Relaxed structures: Zr4CoNi

In Zr4CoNi, a fraction x of the Ni atoms was replaced by Pd. Every composition used one cell of 12 atoms with 2 of these sites, and the atoms and the lattice relaxed.

Zr4CoNi (I422), relaxed in LDA (VASP):
{"group": "I422", "cell": {"a": 6.29, "c": 5.194}, "sites": [["Co", "2a", 0, 0, 0], ["Ni", "2b", 0, 0, 0.5], ["Zr", "8j", 0.1655, 0.3345, 0.75]]}

Zr8Co2NiPd (P422), relaxed in PBEsol (our DFT code):
{"group": "P422", "cell": {"a": 6.4, "c": 5.3}, "sites": [["Co", "1a", 0, 0, 0], ["Co", "1d", 0.5, 0.5, 0.5], ["Ni", "1c", 0.5, 0.5, 0], ["Pd", "1b", 0, 0, 0.5], ["Zr", "8p", 0.1686, 0.3397, 0.7555]]}

Zr8Co2NiPd (P422), relaxed in LDA (VASP):
{"group": "P422", "cell": {"a": 6.35, "c": 5.244}, "sites": [["Co", "1a", 0, 0, 0], ["Co", "1d", 0.5, 0.5, 0.5], ["Ni", "1c", 0.5, 0.5, 0], ["Pd", "1b", 0, 0, 0.5], ["Zr", "8p", 0.1683, 0.3401, 0.7555]]}

Zr8Co2NiPd (P422), relaxed in mBEEF (VASP):
{"group": "P422", "cell": {"a": 6.407, "c": 5.383}, "sites": [["Co", "1a", 0, 0, 0], ["Co", "1d", 0.5, 0.5, 0.5], ["Ni", "1c", 0.5, 0.5, 0], ["Pd", "1b", 0, 0, 0.5], ["Zr", "8p", 0.1699, 0.3382, 0.7557]]}

Zr8Co2NiPd (P422), relaxed in HSE06 (our DFT code):
{"group": "P422", "cell": {"a": 6.394, "c": 5.47}, "sites": [["Co", "1a", 0, 0, 0], ["Co", "1d", 0.5, 0.5, 0.5], ["Ni", "1c", 0.5, 0.5, 0], ["Pd", "1b", 0, 0, 0.5], ["Zr", "8p", 0.1719, 0.3367, 0.756]]}

Zr4CoPd (I422), relaxed in r2SCAN (our DFT code):
{"group": "I422", "cell": {"a": 6.516, "c": 5.423}, "sites": [["Co", "2a", 0, 0, 0], ["Pd", "2b", 0, 0, 0.5], ["Zr", "8j", 0.1637, 0.3363, 0.75]]}

Zr4CoPd (I422), relaxed in PBEsol (our DFT code):
{"group": "I422", "cell": {"a": 6.47, "c": 5.324}, "sites": [["Co", "2a", 0, 0, 0], ["Pd", "2b", 0, 0, 0.5], ["Zr", "8j", 0.1626, 0.3374, 0.75]]}

Zr4CoPd (I422), relaxed in LDA (VASP):
{"group": "I422", "cell": {"a": 6.422, "c": 5.271}, "sites": [["Co", "2a", 0, 0, 0], ["Pd", "2b", 0, 0, 0.5], ["Zr", "8j", 0.1622, 0.3378, 0.75]]}

Zr4CoPd (I422), relaxed in HSE06 (our DFT code):
{"group": "I422", "cell": {"a": 6.466, "c": 5.485}, "sites": [["Co", "2a", 0, 0, 0], ["Pd", "2b", 0, 0, 0.5], ["Zr", "8j", 0.1655, 0.3345, 0.75]]}
